Computed properties of CdVO2Se (P4/mmm)

This crystal was derived from CdTiO2S (P4/mmm; itself made from CdTiO3 by substitution) by replacing S by Se, then replacing Ti by V.

Method
Structure relaxed by PBEsol in the program Quantum ESPRESSO. Relaxed separately: the machine-learned potential PET-OMat-S.

Computing times, on virtual CPUs of a shared server
Method | k-points | One run
PBEsol (Quantum ESPRESSO) | 9×9×7 | 1.6 min on 4 CPUs
PET-OMat-S | n/a | under 1 s on 1 CPU
One run is the wall time to compute the 5-atom cell from scratch, at fixed geometry with those k-points, plus any analysis of its bands, orbitals and charges, which differs between methods.

A machine-learned potential finds that this structure, once disturbed, distorts and gains at least 115 meV per atom. The density of states is a broadened average over interpolated bands, and can be 20% or more from the value at the Fermi level itself. Bulk CdVO2Se was computed with parallel spins. At its relaxed geometry under PBEsol, the lower of two antiparallel starts ends within 15 meV per magnetic atom, so the true order is left open.

Structure
The crystal is tetragonal (P4/mmm). Its primitive cell in POSCAR format:
CdVO2Se
1.0
3.7271 0 0
0 3.7271 0
0 0 5.2276
O Se V Cd
2 1 1 1
Direct
0.5 0 0.5
0 0.5 0.5
0.5 0.5 0
0.5 0.5 0.5
0 0 0

Properties
Property | Method and value
Formation energy (eV/atom) | PBEsol gives −1.348
Spin moment per atom (μB) | PBEsol gives 0.15
Volume per atom (Å³) | PBEsol gives 14.52, PET-OMat-S gives 15.72
Bulk modulus (GPa) | PET-OMat-S gives 99
Density of states at E_F (states/eV per atom) | PBEsol gives 0.37

It has no band gap in PBEsol, and the states at the Fermi level are mainly V d.

Stability
At 0 K, PET-OMat-S finds it unstable, with imaginary vibration at the zone centre (down to 166i cm⁻¹).